Relaxed structures: Pd2CuAl4

In Pd2CuAl4, one Al atom in 16 was replaced by Ga, Cd or Sn. All runs used one cell of 28 atoms, in which the atoms and the lattice relaxed.

Ga substituting for Al in Pd2CuAl4 (P4/mmm), 1 in 16, relaxed in r2SCAN:
28
Lattice="4.2173 4.2169 5.9489 -4.2173 4.2169 -5.9489 -4.2173 -4.2169 5.9489" pbc="T T T"
Pd -2.109 2.108 -2.968
Al -4.217 2.108 -1.436
Al -2.112 4.22 -1.437
Pd -4.217 0.003 0.003
Pd -4.217 4.214 0.003
Al -6.325 -0.006 1.435
Al -2.11 -0.006 1.435
Al -4.217 2.108 1.439
Ga 0 2.108 1.419
Al -2.11 4.223 1.435
Al 0 6.325 1.44
Pd -2.108 -2.108 2.981
Cu -4.217 -0.003 2.975
Cu 0 0.004 2.974
Pd -6.318 2.108 2.979
Pd -2.117 2.108 2.979
Cu 0 4.212 2.974
Al -4.217 -2.108 4.515
Al -2.106 0.004 4.512
Al -4.217 2.108 4.509
Al 0 2.108 4.522
Al -2.106 4.213 4.512
Al 2.106 4.213 4.512
Pd -4.217 0.017 5.938
Pd -4.217 4.2 5.938
Al -2.107 0.006 7.384
Al 0 2.108 7.388
Cu 0 0.003 8.924

Ga substituting for Al in Pd2CuAl4 (P4/mmm), 1 in 16, relaxed in PBEsol:
28
Lattice="4.2062 4.2053 5.9398 -4.2062 4.2053 -5.9398 -4.2062 -4.2053 5.9398" pbc="T T T"
Pd -2.103 2.103 -2.964
Al -4.206 2.103 -1.433
Al -2.106 4.209 -1.433
Pd -4.206 0.003 0.003
Pd -4.206 4.203 0.003
Al -6.309 -0.005 1.432
Al -2.103 -0.005 1.432
Al -4.206 2.103 1.435
Ga 0 2.103 1.419
Al -2.103 4.21 1.432
Al 0 6.308 1.436
Pd -2.103 -2.103 2.976
Cu -4.206 -0.003 2.97
Cu 0 0.005 2.969
Pd -6.301 2.103 2.975
Pd -2.111 2.103 2.975
Cu 0 4.201 2.969
Al -4.206 -2.103 4.51
Al -2.1 0.003 4.507
Al -4.206 2.103 4.504
Al 0 2.103 4.515
Al -2.1 4.202 4.507
Al 2.1 4.202 4.507
Pd -4.206 0.015 5.929
Pd -4.206 4.19 5.929
Al -2.103 0.005 7.371
Al 0 2.103 7.375
Cu 0 0.003 8.91

Cd substituting for Al in Pd2CuAl4 (P4/mmm), 1 in 16, relaxed in r2SCAN:
28
Lattice="4.2199 4.2414 5.9919 -4.2199 4.2414 -5.9919 -4.2199 -4.2414 5.9919" pbc="T T T"
Pd -6.315 2.121 -2.988
Pd -2.125 2.121 -2.988
Cu -4.22 4.184 -2.953
Al -2.121 4.238 -1.451
Al -4.22 2.121 -1.414
Pd -4.22 -0.003 0.013
Al -4.22 2.121 1.436
Cd 0 2.121 1.423
Al 0 6.362 1.444
Al -6.339 -0.024 1.452
Al -2.101 -0.024 1.452
Al -2.101 4.266 1.452
Cu -4.22 -0.004 2.979
Pd -6.248 2.121 3.047
Pd -2.192 2.121 3.047
Cu 0 4.299 3.039
Al -4.22 -2.121 4.515
Al -2.099 -0.003 4.54
Al -4.22 2.121 4.531
Al 0 2.121 4.545
Al -2.099 4.245 4.54
Al 2.099 4.245 4.54
Pd -4.22 0.081 5.914
Pd -4.22 4.161 5.914
Pd 0 0.003 6.005
Al -2.119 0.024 7.444
Al 0 2.121 7.444
Cu 0 0.004 8.971

Cd substituting for Al in Pd2CuAl4 (P4/mmm), 1 in 16, relaxed in PBEsol:
28
Lattice="4.2063 4.2268 5.9843 -4.2063 4.2268 -5.9843 -4.2063 -4.2268 5.9843" pbc="T T T"
Pd -6.296 2.113 -2.986
Pd -2.117 2.113 -2.986
Cu -4.206 4.167 -2.949
Al -4.206 2.113 -1.411
Al -2.114 4.224 -1.448
Pd -4.206 -0.004 0.013
Al -6.324 -0.014 1.448
Al -2.089 -0.014 1.448
Al -4.206 2.113 1.432
Cd 0 2.113 1.426
Al -2.089 4.241 1.448
Al 0 6.34 1.438
Cu -4.206 -0.006 2.976
Pd -6.226 2.113 3.043
Pd -2.187 2.113 3.043
Cu 0 4.286 3.035
Al -4.206 -2.113 4.523
Al -2.092 -0.003 4.536
Al -4.206 2.113 4.529
Al 0 2.113 4.534
Al -2.092 4.23 4.536
Al 2.092 4.23 4.536
Pd -4.206 0.077 5.907
Pd -4.206 4.15 5.907
Pd 0 0.004 5.997
Al -2.117 0.014 7.432
Al 0 2.113 7.431
Cu 0 0.006 8.96

Sn substituting for Al in Pd2CuAl4 (P4/mmm), 1 in 16, relaxed in r2SCAN:
28
Lattice="4.2228 4.248 6.0033 -4.2228 4.248 -6.0033 -4.2228 -4.248 6.0033" pbc="T T T"
Pd -6.304 2.124 -2.98
Pd -2.142 2.124 -2.98
Cu -4.223 4.167 -2.929
Al -4.223 2.124 -1.383
Al -2.123 4.261 -1.45
Pd -4.223 -0.004 0.028
Al -6.334 -0.061 1.449
Al -2.111 -0.061 1.449
Al -4.223 2.124 1.446
Sn 0 2.124 1.393
Al -2.111 4.309 1.449
Al 0 6.372 1.427
Cu -4.223 0.013 2.986
Pd -6.3 2.124 3.015
Pd -2.145 2.124 3.015
Cu -4.223 4.235 2.986
Cu 0 4.329 3.074
Al -4.223 -2.124 4.475
Al -4.223 2.124 4.518
Al -2.1 0.013 4.554
Al 0 2.124 4.597
Al -2.1 4.235 4.554
Al 2.1 4.235 4.554
Pd -4.223 0.07 5.918
Pd -4.223 4.178 5.918
Pd 0 0.004 6.031
Al -2.111 0.061 7.452
Al 0 2.124 7.473

Sn substituting for Al in Pd2CuAl4 (P4/mmm), 1 in 16, relaxed in PBEsol:
28
Lattice="4.2106 4.2369 5.9931 -4.2106 4.2369 -5.9931 -4.2106 -4.2369 5.9931" pbc="T T T"
Pd -6.28 2.118 -2.975
Pd -2.141 2.118 -2.975
Cu -4.211 4.153 -2.922
Al -4.211 2.118 -1.374
Al -2.119 4.249 -1.446
Pd -4.211 -0.006 0.033
Al -6.321 -0.06 1.445
Al -2.101 -0.06 1.445
Al -4.211 2.118 1.444
Sn 0 2.118 1.391
Al -2.101 4.297 1.445
Al 0 6.355 1.417
Cu -4.211 0.015 2.98
Pd -6.284 2.118 3.01
Pd -2.138 2.118 3.01
Cu -4.211 4.222 2.98
Cu 0 4.321 3.072
Al -4.211 -2.118 4.466
Al -2.092 0.012 4.547
Al -4.211 2.118 4.509
Al -2.092 4.225 4.547
Al 2.092 4.225 4.547
Al 0 2.118 4.59
Pd -4.211 0.067 5.901
Pd -4.211 4.17 5.901
Pd 0 0.006 6.026
Al -2.11 0.06 7.438
Al 0 2.118 7.462
